Relaxed structures: MgCd2Zn4O7

Biaxial strain was applied to MgCd2Zn4O7 in the (001) plane. Positive strain is tensile. Indices refer to the conventional cell of the ordered crystal (Cm). The atoms and the rest of the lattice relaxed, so that the only stress is the imposed one.

MgCd2Zn4O7 (Cm), relaxed in HSE06:
{"group": "Cm", "cell": {"a": 10.33, "b": 3.087, "c": 9.427, "beta": 96.01}, "sites": [["Cd", "2a", 0.1446, 0, 0.5685], ["Cd", "2a", 0.4965, 0.5, 0.0008], ["Mg", "2a", 0.2155, 0.5, 0.859], ["O", "2a", 0.0744, 0, 0.7867], ["O", "2a", 0.155, 0.5, 0.0788], ["O", "2a", 0.2144, 0, 0.349], ["O", "2a", 0.2995, 0.5, 0.6544], ["O", "2a", 0.3406, 0, 0.9252], ["O", "2a", 0.4299, 0.5, 0.2228], ["O", "2a", 0.4865, 0, 0.4914], ["Zn", "2a", 0.0717, 0.5, 0.2831], ["Zn", "2a", 0.284, 0, 0.1453], ["Zn", "2a", 0.359, 0.5, 0.4229], ["Zn", "2a", 0.4283, 0, 0.7121]]}

MgCd2Zn4O7 (Cm), relaxed in PBE0:
{"group": "Cm", "cell": {"a": 10.328, "b": 3.086, "c": 9.426, "beta": 96.02}, "sites": [["Cd", "2a", 0.1446, 0, 0.5684], ["Cd", "2a", 0.4965, 0.5, 0.0008], ["Mg", "2a", 0.2155, 0.5, 0.859], ["O", "2a", 0.0743, 0, 0.7866], ["O", "2a", 0.155, 0.5, 0.079], ["O", "2a", 0.2144, 0, 0.349], ["O", "2a", 0.2995, 0.5, 0.6543], ["O", "2a", 0.3406, 0, 0.9253], ["O", "2a", 0.43, 0.5, 0.2228], ["O", "2a", 0.4864, 0, 0.4914], ["Zn", "2a", 0.0717, 0.5, 0.283], ["Zn", "2a", 0.284, 0, 0.1453], ["Zn", "2a", 0.359, 0.5, 0.4229], ["Zn", "2a", 0.4283, 0, 0.712]]}

MgCd2Zn4O7 (Cm), -1% biaxial strain in the (001) plane, relaxed in HSE06 (doubtful: two programs disagree under PBEsol):
{"group": "Cm", "cell": {"a": 10.227, "b": 3.056, "c": 9.537, "beta": 96.15}, "sites": [["Cd", "2a", 0.1444, 0, 0.5686], ["Cd", "2a", 0.497, 0.5, 0.001], ["Mg", "2a", 0.2154, 0.5, 0.858], ["O", "2a", 0.074, 0, 0.7867], ["O", "2a", 0.1558, 0.5, 0.0793], ["O", "2a", 0.2141, 0, 0.3494], ["O", "2a", 0.299, 0.5, 0.6559], ["O", "2a", 0.3409, 0, 0.9244], ["O", "2a", 0.4297, 0.5, 0.2219], ["O", "2a", 0.4859, 0, 0.4902], ["Zn", "2a", 0.0718, 0.5, 0.2834], ["Zn", "2a", 0.2849, 0, 0.1459], ["Zn", "2a", 0.3585, 0.5, 0.4214], ["Zn", "2a", 0.4286, 0, 0.7139]]}

MgCd2Zn4O7 (Cm), -1% biaxial strain in the (001) plane, relaxed in PBEsol (doubtful: two programs disagree under PBEsol):
{"group": "Cm", "cell": {"a": 10.207, "b": 3.051, "c": 9.502, "beta": 96.01}, "sites": [["Cd", "2a", 0.1444, 0, 0.5677], ["Cd", "2a", 0.4966, 0.5, 0.0016], ["Mg", "2a", 0.2148, 0.5, 0.8579], ["O", "2a", 0.0739, 0, 0.7863], ["O", "2a", 0.1565, 0.5, 0.0793], ["O", "2a", 0.2144, 0, 0.3487], ["O", "2a", 0.3001, 0.5, 0.6547], ["O", "2a", 0.3409, 0, 0.9241], ["O", "2a", 0.4291, 0.5, 0.2229], ["O", "2a", 0.4852, 0, 0.4902], ["Zn", "2a", 0.0715, 0.5, 0.2833], ["Zn", "2a", 0.2857, 0, 0.1461], ["Zn", "2a", 0.3573, 0.5, 0.4233], ["Zn", "2a", 0.4297, 0, 0.7137]]}

MgCd2Zn4O7 (Cm), -1% biaxial strain in the (001) plane, relaxed in r2SCAN (doubtful: two programs disagree under PBEsol):
{"group": "Cm", "cell": {"a": 10.221, "b": 3.052, "c": 9.531, "beta": 96.07}, "sites": [["Cd", "2a", 0.1443, 0, 0.5682], ["Cd", "2a", 0.4969, 0.5, 0.0014], ["Mg", "2a", 0.2152, 0.5, 0.8579], ["O", "2a", 0.0741, 0, 0.7866], ["O", "2a", 0.1565, 0.5, 0.0794], ["O", "2a", 0.2141, 0, 0.3487], ["O", "2a", 0.2997, 0.5, 0.6557], ["O", "2a", 0.3407, 0, 0.924], ["O", "2a", 0.4295, 0.5, 0.2227], ["O", "2a", 0.4852, 0, 0.4898], ["Zn", "2a", 0.0717, 0.5, 0.2834], ["Zn", "2a", 0.2852, 0, 0.146], ["Zn", "2a", 0.3579, 0.5, 0.4221], ["Zn", "2a", 0.4289, 0, 0.714]]}

MgCd2Zn4O7 (Cm), -1% biaxial strain in the (001) plane, relaxed in PBE0:
{"group": "Cm", "cell": {"a": 10.225, "b": 3.055, "c": 9.537, "beta": 96.15}, "sites": [["Cd", "2a", 0.1444, 0, 0.5688], ["Cd", "2a", 0.4969, 0.5, 0.0009], ["Mg", "2a", 0.2154, 0.5, 0.8579], ["O", "2a", 0.0739, 0, 0.7867], ["O", "2a", 0.1556, 0.5, 0.0794], ["O", "2a", 0.2143, 0, 0.3495], ["O", "2a", 0.2989, 0.5, 0.6559], ["O", "2a", 0.341, 0, 0.9245], ["O", "2a", 0.4297, 0.5, 0.2222], ["O", "2a", 0.486, 0, 0.49], ["Zn", "2a", 0.072, 0.5, 0.2833], ["Zn", "2a", 0.2848, 0, 0.1456], ["Zn", "2a", 0.3586, 0.5, 0.4215], ["Zn", "2a", 0.4285, 0, 0.7138]]}

MgCd2Zn4O7 (Cm), -0.5% biaxial strain in the (001) plane, relaxed in HSE06:
{"group": "Cm", "cell": {"a": 10.278, "b": 3.072, "c": 9.48, "beta": 96.08}, "sites": [["Cd", "2a", 0.1444, 0, 0.5685], ["Cd", "2a", 0.4968, 0.5, 0.001], ["Mg", "2a", 0.2155, 0.5, 0.8585], ["O", "2a", 0.0743, 0, 0.7867], ["O", "2a", 0.1555, 0.5, 0.0789], ["O", "2a", 0.2142, 0, 0.3492], ["O", "2a", 0.2993, 0.5, 0.6548], ["O", "2a", 0.3409, 0, 0.9245], ["O", "2a", 0.4297, 0.5, 0.2223], ["O", "2a", 0.4861, 0, 0.4908], ["Zn", "2a", 0.0717, 0.5, 0.2834], ["Zn", "2a", 0.2845, 0, 0.1457], ["Zn", "2a", 0.3586, 0.5, 0.4224], ["Zn", "2a", 0.4284, 0, 0.7131]]}

MgCd2Zn4O7 (Cm), -0.5% biaxial strain in the (001) plane, relaxed in PBEsol:
{"group": "Cm", "cell": {"a": 10.258, "b": 3.067, "c": 9.449, "beta": 95.98}, "sites": [["Cd", "2a", 0.1444, 0, 0.5676], ["Cd", "2a", 0.4965, 0.5, 0.0017], ["Mg", "2a", 0.2149, 0.5, 0.8583], ["O", "2a", 0.074, 0, 0.7863], ["O", "2a", 0.1562, 0.5, 0.0793], ["O", "2a", 0.2143, 0, 0.3484], ["O", "2a", 0.3003, 0.5, 0.6541], ["O", "2a", 0.3408, 0, 0.9243], ["O", "2a", 0.4292, 0.5, 0.2234], ["O", "2a", 0.4854, 0, 0.4905], ["Zn", "2a", 0.0715, 0.5, 0.2833], ["Zn", "2a", 0.2854, 0, 0.1459], ["Zn", "2a", 0.3575, 0.5, 0.4239], ["Zn", "2a", 0.4295, 0, 0.7131]]}

MgCd2Zn4O7 (Cm), -0.5% biaxial strain in the (001) plane, relaxed in r2SCAN:
{"group": "Cm", "cell": {"a": 10.272, "b": 3.068, "c": 9.476, "beta": 96.03}, "sites": [["Cd", "2a", 0.1444, 0, 0.568], ["Cd", "2a", 0.4967, 0.5, 0.0014], ["Mg", "2a", 0.2153, 0.5, 0.8584], ["O", "2a", 0.0743, 0, 0.7866], ["O", "2a", 0.1562, 0.5, 0.0792], ["O", "2a", 0.2141, 0, 0.3485], ["O", "2a", 0.3, 0.5, 0.6548], ["O", "2a", 0.3406, 0, 0.9243], ["O", "2a", 0.4296, 0.5, 0.2231], ["O", "2a", 0.4854, 0, 0.4904], ["Zn", "2a", 0.0716, 0.5, 0.2833], ["Zn", "2a", 0.2849, 0, 0.1459], ["Zn", "2a", 0.3581, 0.5, 0.4229], ["Zn", "2a", 0.4288, 0, 0.7132]]}

MgCd2Zn4O7 (Cm), -0.5% biaxial strain in the (001) plane, relaxed in PBE0:
{"group": "Cm", "cell": {"a": 10.277, "b": 3.071, "c": 9.48, "beta": 96.07}, "sites": [["Cd", "2a", 0.1445, 0, 0.5687], ["Cd", "2a", 0.4967, 0.5, 0.0008], ["Mg", "2a", 0.2155, 0.5, 0.8585], ["O", "2a", 0.0741, 0, 0.7867], ["O", "2a", 0.1554, 0.5, 0.0791], ["O", "2a", 0.2142, 0, 0.3492], ["O", "2a", 0.2992, 0.5, 0.6548], ["O", "2a", 0.3409, 0, 0.9247], ["O", "2a", 0.4298, 0.5, 0.2226], ["O", "2a", 0.4863, 0, 0.4906], ["Zn", "2a", 0.0718, 0.5, 0.2833], ["Zn", "2a", 0.2844, 0, 0.1455], ["Zn", "2a", 0.3587, 0.5, 0.4225], ["Zn", "2a", 0.4284, 0, 0.713]]}

MgCd2Zn4O7 (Cm), +0.5% biaxial strain in the (001) plane, relaxed in HSE06:
{"group": "Cm", "cell": {"a": 10.382, "b": 3.103, "c": 9.374, "beta": 95.88}, "sites": [["Cd", "2a", 0.1446, 0, 0.5684], ["Cd", "2a", 0.4963, 0.5, 0.0009], ["Mg", "2a", 0.2156, 0.5, 0.8595], ["O", "2a", 0.0747, 0, 0.7868], ["O", "2a", 0.1549, 0.5, 0.0785], ["O", "2a", 0.2144, 0, 0.3488], ["O", "2a", 0.2999, 0.5, 0.6531], ["O", "2a", 0.3407, 0, 0.9249], ["O", "2a", 0.4299, 0.5, 0.2231], ["O", "2a", 0.4869, 0, 0.4917], ["Zn", "2a", 0.0715, 0.5, 0.2832], ["Zn", "2a", 0.2835, 0, 0.1454], ["Zn", "2a", 0.3591, 0.5, 0.4239], ["Zn", "2a", 0.428, 0, 0.7118]]}

MgCd2Zn4O7 (Cm), +0.5% biaxial strain in the (001) plane, relaxed in PBEsol:
{"group": "Cm", "cell": {"a": 10.361, "b": 3.098, "c": 9.346, "beta": 95.87}, "sites": [["Cd", "2a", 0.1444, 0, 0.5673], ["Cd", "2a", 0.4963, 0.5, 0.0017], ["Mg", "2a", 0.2151, 0.5, 0.859], ["O", "2a", 0.0744, 0, 0.7864], ["O", "2a", 0.1556, 0.5, 0.0791], ["O", "2a", 0.2144, 0, 0.3478], ["O", "2a", 0.3009, 0.5, 0.6526], ["O", "2a", 0.3407, 0, 0.9245], ["O", "2a", 0.4293, 0.5, 0.2241], ["O", "2a", 0.486, 0, 0.4912], ["Zn", "2a", 0.0713, 0.5, 0.2832], ["Zn", "2a", 0.2847, 0, 0.1456], ["Zn", "2a", 0.3579, 0.5, 0.4253], ["Zn", "2a", 0.429, 0, 0.7122]]}

MgCd2Zn4O7 (Cm), +0.5% biaxial strain in the (001) plane, relaxed in r2SCAN:
{"group": "Cm", "cell": {"a": 10.375, "b": 3.099, "c": 9.37, "beta": 95.9}, "sites": [["Cd", "2a", 0.1445, 0, 0.5678], ["Cd", "2a", 0.4963, 0.5, 0.0014], ["Mg", "2a", 0.2154, 0.5, 0.8593], ["O", "2a", 0.0747, 0, 0.7867], ["O", "2a", 0.1556, 0.5, 0.0787], ["O", "2a", 0.2144, 0, 0.348], ["O", "2a", 0.3005, 0.5, 0.6533], ["O", "2a", 0.3404, 0, 0.9248], ["O", "2a", 0.4297, 0.5, 0.2239], ["O", "2a", 0.486, 0, 0.4913], ["Zn", "2a", 0.0714, 0.5, 0.2832], ["Zn", "2a", 0.284, 0, 0.1455], ["Zn", "2a", 0.3586, 0.5, 0.4243], ["Zn", "2a", 0.4284, 0, 0.7119]]}

MgCd2Zn4O7 (Cm), +0.5% biaxial strain in the (001) plane, relaxed in PBE0:
{"group": "Cm", "cell": {"a": 10.38, "b": 3.102, "c": 9.372, "beta": 95.89}, "sites": [["Cd", "2a", 0.1446, 0, 0.5684], ["Cd", "2a", 0.4963, 0.5, 0.0009], ["Mg", "2a", 0.2156, 0.5, 0.8595], ["O", "2a", 0.0746, 0, 0.7868], ["O", "2a", 0.1549, 0.5, 0.0786], ["O", "2a", 0.2144, 0, 0.3488], ["O", "2a", 0.2999, 0.5, 0.6531], ["O", "2a", 0.3407, 0, 0.9249], ["O", "2a", 0.4299, 0.5, 0.2231], ["O", "2a", 0.4868, 0, 0.4917], ["Zn", "2a", 0.0715, 0.5, 0.2832], ["Zn", "2a", 0.2836, 0, 0.1454], ["Zn", "2a", 0.3591, 0.5, 0.4239], ["Zn", "2a", 0.428, 0, 0.7117]]}

MgCd2Zn4O7 (Cm), +1% biaxial strain in the (001) plane, relaxed in HSE06:
{"group": "Cm", "cell": {"a": 10.433, "b": 3.118, "c": 9.323, "beta": 95.74}, "sites": [["Cd", "2a", 0.1446, 0, 0.5683], ["Cd", "2a", 0.4962, 0.5, 0.0009], ["Mg", "2a", 0.2156, 0.5, 0.8599], ["O", "2a", 0.075, 0, 0.7869], ["O", "2a", 0.1547, 0.5, 0.0783], ["O", "2a", 0.2145, 0, 0.3485], ["O", "2a", 0.3002, 0.5, 0.6521], ["O", "2a", 0.3407, 0, 0.9248], ["O", "2a", 0.4299, 0.5, 0.2234], ["O", "2a", 0.4872, 0, 0.4921], ["Zn", "2a", 0.0713, 0.5, 0.2833], ["Zn", "2a", 0.2831, 0, 0.1453], ["Zn", "2a", 0.3593, 0.5, 0.4247], ["Zn", "2a", 0.4276, 0, 0.7114]]}

MgCd2Zn4O7 (Cm), +1% biaxial strain in the (001) plane, relaxed in PBEsol:
{"group": "Cm", "cell": {"a": 10.413, "b": 3.113, "c": 9.296, "beta": 95.79}, "sites": [["Cd", "2a", 0.1444, 0, 0.5672], ["Cd", "2a", 0.4961, 0.5, 0.0017], ["Mg", "2a", 0.2152, 0.5, 0.8593], ["O", "2a", 0.0747, 0, 0.7865], ["O", "2a", 0.1553, 0.5, 0.0789], ["O", "2a", 0.2145, 0, 0.3476], ["O", "2a", 0.3011, 0.5, 0.6518], ["O", "2a", 0.3406, 0, 0.9246], ["O", "2a", 0.4293, 0.5, 0.2244], ["O", "2a", 0.4864, 0, 0.4915], ["Zn", "2a", 0.0712, 0.5, 0.2832], ["Zn", "2a", 0.2842, 0, 0.1455], ["Zn", "2a", 0.3582, 0.5, 0.4258], ["Zn", "2a", 0.4287, 0, 0.7118]]}

MgCd2Zn4O7 (Cm), +1% biaxial strain in the (001) plane, relaxed in r2SCAN:
{"group": "Cm", "cell": {"a": 10.427, "b": 3.114, "c": 9.32, "beta": 95.8}, "sites": [["Cd", "2a", 0.1445, 0, 0.5676], ["Cd", "2a", 0.4961, 0.5, 0.0014], ["Mg", "2a", 0.2154, 0.5, 0.8597], ["O", "2a", 0.075, 0, 0.7868], ["O", "2a", 0.1553, 0.5, 0.0786], ["O", "2a", 0.2145, 0, 0.3478], ["O", "2a", 0.3008, 0.5, 0.6524], ["O", "2a", 0.3403, 0, 0.9248], ["O", "2a", 0.4297, 0.5, 0.2242], ["O", "2a", 0.4864, 0, 0.4917], ["Zn", "2a", 0.0713, 0.5, 0.2832], ["Zn", "2a", 0.2836, 0, 0.1454], ["Zn", "2a", 0.3589, 0.5, 0.4249], ["Zn", "2a", 0.4281, 0, 0.7115]]}

MgCd2Zn4O7 (Cm), +1% biaxial strain in the (001) plane, relaxed in PBE0:
{"group": "Cm", "cell": {"a": 10.431, "b": 3.117, "c": 9.321, "beta": 95.75}, "sites": [["Cd", "2a", 0.1445, 0, 0.5683], ["Cd", "2a", 0.4962, 0.5, 0.001], ["Mg", "2a", 0.2156, 0.5, 0.8599], ["O", "2a", 0.0749, 0, 0.7869], ["O", "2a", 0.1547, 0.5, 0.0784], ["O", "2a", 0.2145, 0, 0.3486], ["O", "2a", 0.3003, 0.5, 0.6521], ["O", "2a", 0.3407, 0, 0.9248], ["O", "2a", 0.43, 0.5, 0.2235], ["O", "2a", 0.4872, 0, 0.492], ["Zn", "2a", 0.0713, 0.5, 0.2833], ["Zn", "2a", 0.2831, 0, 0.1454], ["Zn", "2a", 0.3593, 0.5, 0.4246], ["Zn", "2a", 0.4276, 0, 0.7113]]}

MgCd2Zn4O7 (Cm), +1% biaxial strain in the (001) plane, other dimensions held, relaxed in HSE06:
{"group": "Cm", "cell": {"a": 10.433, "b": 3.118, "c": 9.428, "beta": 96.07}, "sites": [["Cd", "2a", 0.1452, 0, 0.5683], ["Cd", "2a", 0.4957, 0.5, 0.0001], ["Mg", "2a", 0.2157, 0.5, 0.8597], ["O", "2a", 0.0742, 0, 0.7865], ["O", "2a", 0.1539, 0.5, 0.0793], ["O", "2a", 0.2153, 0, 0.3491], ["O", "2a", 0.2997, 0.5, 0.6551], ["O", "2a", 0.3397, 0, 0.9278], ["O", "2a", 0.4309, 0.5, 0.2233], ["O", "2a", 0.4869, 0, 0.4924], ["Zn", "2a", 0.0717, 0.5, 0.2821], ["Zn", "2a", 0.2828, 0, 0.1447], ["Zn", "2a", 0.3601, 0.5, 0.422], ["Zn", "2a", 0.4282, 0, 0.7097]]}

MgCd2Zn4O7 (Cm), +1% biaxial strain in the (001) plane, other dimensions held, relaxed in PBEsol:
{"group": "Cm", "cell": {"a": 10.413, "b": 3.113, "c": 9.399, "beta": 95.99}, "sites": [["Cd", "2a", 0.1448, 0, 0.5673], ["Cd", "2a", 0.4959, 0.5, 0.0012], ["Mg", "2a", 0.2152, 0.5, 0.8593], ["O", "2a", 0.0741, 0, 0.7861], ["O", "2a", 0.1549, 0.5, 0.0796], ["O", "2a", 0.2149, 0, 0.3482], ["O", "2a", 0.3009, 0.5, 0.6535], ["O", "2a", 0.3402, 0, 0.9262], ["O", "2a", 0.4298, 0.5, 0.2241], ["O", "2a", 0.4862, 0, 0.4914], ["Zn", "2a", 0.0714, 0.5, 0.2826], ["Zn", "2a", 0.284, 0, 0.1456], ["Zn", "2a", 0.3587, 0.5, 0.4241], ["Zn", "2a", 0.429, 0, 0.7109]]}

MgCd2Zn4O7 (Cm), +1% biaxial strain in the (001) plane, other dimensions held, relaxed in r2SCAN:
{"group": "Cm", "cell": {"a": 10.427, "b": 3.114, "c": 9.424, "beta": 96.05}, "sites": [["Cd", "2a", 0.145, 0, 0.5677], ["Cd", "2a", 0.4958, 0.5, 0.0007], ["Mg", "2a", 0.2155, 0.5, 0.8595], ["O", "2a", 0.0744, 0, 0.7864], ["O", "2a", 0.1547, 0.5, 0.0794], ["O", "2a", 0.2151, 0, 0.3483], ["O", "2a", 0.3004, 0.5, 0.6548], ["O", "2a", 0.3396, 0, 0.927], ["O", "2a", 0.4305, 0.5, 0.2239], ["O", "2a", 0.4861, 0, 0.4918], ["Zn", "2a", 0.0716, 0.5, 0.2823], ["Zn", "2a", 0.2833, 0, 0.1451], ["Zn", "2a", 0.3596, 0.5, 0.4227], ["Zn", "2a", 0.4285, 0, 0.7103]]}

MgCd2Zn4O7 (Cm), +1% biaxial strain in the (001) plane, other dimensions held, relaxed in PBE0:
{"group": "Cm", "cell": {"a": 10.431, "b": 3.117, "c": 9.427, "beta": 96.08}, "sites": [["Cd", "2a", 0.1453, 0, 0.5683], ["Cd", "2a", 0.4957, 0.5, 0.0001], ["Mg", "2a", 0.2157, 0.5, 0.8597], ["O", "2a", 0.0741, 0, 0.7864], ["O", "2a", 0.1539, 0.5, 0.0795], ["O", "2a", 0.2153, 0, 0.3491], ["O", "2a", 0.2997, 0.5, 0.6552], ["O", "2a", 0.3396, 0, 0.9279], ["O", "2a", 0.431, 0.5, 0.2234], ["O", "2a", 0.4868, 0, 0.4924], ["Zn", "2a", 0.0717, 0.5, 0.282], ["Zn", "2a", 0.2828, 0, 0.1447], ["Zn", "2a", 0.3602, 0.5, 0.4219], ["Zn", "2a", 0.4282, 0, 0.7096]]}
